Tetragonal La2IrAg from first principles

This crystal was derived from Sc2IrAg (P4/mmm) by replacing Sc by La.

How was it computed?
r2SCAN: meta-GGA DFT (our DFT code), gave the structure
HSE06: hybrid DFT (our DFT code), relaxed for itself
PBEsol: plane-wave DFT (our DFT code), relaxed for itself
HISS+SOC: hybrid DFT (our DFT code), relaxed for itself

Computing times, on virtual CPUs of a shared AMD EPYC server
Method | k-points | One run
r2SCAN (our DFT code) | 8×8×12 | 54 s on 1 CPU
r2SCAN (VASP) | 8×8×12 | not given
PBEsol (our DFT code) | 8×8×12 | 36 s on 1 CPU
r2SCAN+D3(BJ)+SOC (our DFT code) | 8×8×12 | 96 s on 1 CPU
rMS-RPBEl (VASP) | 8×8×12 | not given
HSE06 (our DFT code) | 7×7×10 | 42 s on 6 CPUs
HISS+SOC (our DFT code) | 7×7×10 | 2.5 min on 16 CPUs
One run is the wall time to compute the 4-atom cell from scratch, at fixed geometry with those k-points, plus any analysis of its bands, orbitals and charges, which differs between methods.

A machine-learned potential finds that this structure, once disturbed, distorts and gains at least 90 meV per atom. The Fermi velocity is from interpolated bands, which at times puts it 10 to 20% too low. HSE06 tends to make a metal's bands too wide and its moments too large, so a GGA is often nearer to measurement. HISS+SOC tends to make a metal's bands too wide and its moments too large, so a GGA is often nearer to measurement. HISS is a doubly range-separated hybrid on PBE, with exact exchange only at middle range. The density of states is a broadened average over interpolated bands, and can be 20% or more from the value at the Fermi level itself.

What does the calculation predict?
Property | r2SCAN | HSE06 | PBEsol | HISS+SOC
Formation energy (eV/atom) | −0.461 | −0.449 | −0.374 | n/a
Volume per atom (Å³) | 24.87 | 24.95 | 23.84 | 25.13
Bulk modulus (GPa) | n/a | 79 | 85 | n/a
Density of states at E_F (states/eV per atom) | 0.70 | 0.60 | 0.77 | 0.59
Shear modulus (GPa) | n/a | 26 | 23 | n/a
Debye temperature from elasticity (K) | n/a | 189 | 178 | n/a
Highest phonon at Γ (cm⁻¹) | 147 | 151 | 150 | n/a
Mean Fermi velocity (10⁵ m/s) | 5.8 | 6.6 | 5.5 | 6.3

It has no band gap in r2SCAN. It has none in HSE06 or HISS+SOC either.

What is known of its stability?
At 0 K, r2SCAN finds a vibration that is very soft or unstable.

Where are the atoms?
The crystal is tetragonal (P4/mmm). Its primitive cell in POSCAR format:
La2IrAg
1.0
5.166 0 0
0 5.166 0
0 0 3.7282
La Ag Ir
2 1 1
Direct
0 0.5 0.5
0.5 0 0.5
0.5 0.5 0
0 0 0